Co3In4Ga3 (Im-3m)

The starting structure is that of Pt3In7 (Im-3m), with Pt replaced by Co, and the In on one of its sites replaced by Ga.

Method
VASP relaxed the atoms and the lattice in PBE, with PBE PAW potentials (Co, Ga_d, In_d), a 520 eV cutoff, Gaussian smearing of 0.1 eV and 4×4×4 k-points along the computed cell's own vectors. The spins are collinear and spin–orbit coupling is left out, so no moment has an orbital part. An atom's moment is the part within a sphere round it, so the atoms' moments needn't add up to the cell's. In a test, such moments on V to Ni lay typically 0.2 to 0.4 μB from measured ordered moments. In a test, a search of spin orders like the one below ended with antiparallel spins for three in four known antiferromagnets, and with parallel ones for seven in eight ferromagnets.

Computing times, on virtual CPUs of a shared Intel Xeon server
Method | k-points | Work | Runs | Total CPU time
PBE (VASP) | 4×4×4 | 1 cell of 20 atoms, relaxed | 6 | 6.3 h
A total includes any relaxation, mostly from another method's geometry, and further runs for band edges, spin states, other properties or references, whose cells and meshes can differ.

The PBE formation energy is against the pure elements, each relaxed by the same method, and has no fitted corrections. In a test on known compounds, such values lay typically 0.05 eV per atom from measured enthalpies, and over 0.18 in one case of ten. It doesn't show whether the crystal is stable against other compounds.

Results
Net spin moment of the 20-atom cell: PBE gives 1.43 μB
Formation energy: PBE gives 0.000 eV/atom
Volume: PBE gives 18.21 Å³ per atom

In PBE the state given has antiparallel spins that don't cancel, and no gap or one of under 0.1 eV. Its spins started with sizes of 2.5 μB on Co. The crystal was first relaxed from a start with parallel spins, and two other patterns of signs were then tried at that geometry. The lower lay 2 meV per atom of Co below the first state, so it was relaxed in its turn and is the one given. The first had parallel spins, with a net moment of 3.82 μB for this cell. So small a difference leaves the true order open. The relaxation kept the symmetry of the atoms and their starting spins. Any distortions of under 0.02 Å were then averaged out.

Structure
The crystal is cubic (Im-3m). Its 20-atom cell in POSCAR format:
Co3In4Ga3
1.0
-4.4988 4.4988 4.4988
4.4988 -4.4988 4.4988
4.4988 4.4988 -4.4988
Co Ga In
6 6 8
Direct
0.628 0 0.628
0.372 0.372 0
0 0.628 0.628
0 0.372 0.372
0.372 0 0.372
0.628 0.628 0
0.75 0.5 0.25
0.5 0.75 0.25
0.5 0.25 0.75
0.75 0.25 0.5
0.25 0.75 0.5
0.25 0.5 0.75
0.322 0 0
0.678 0.678 0.678
0 0.322 0
0.322 0.322 0.322
0 0 0.678
0 0.678 0
0 0 0.322
0.678 0 0

Spin moments in μB, in the same order of atoms:
PBE: 0.69 0.69 −0.60 −0.60 0.69 0.69 0.00 −0.02 −0.02 0.00 0.00 0.00 0.00 0.00 0.00 0.00 0.00 0.00 0.00 0.00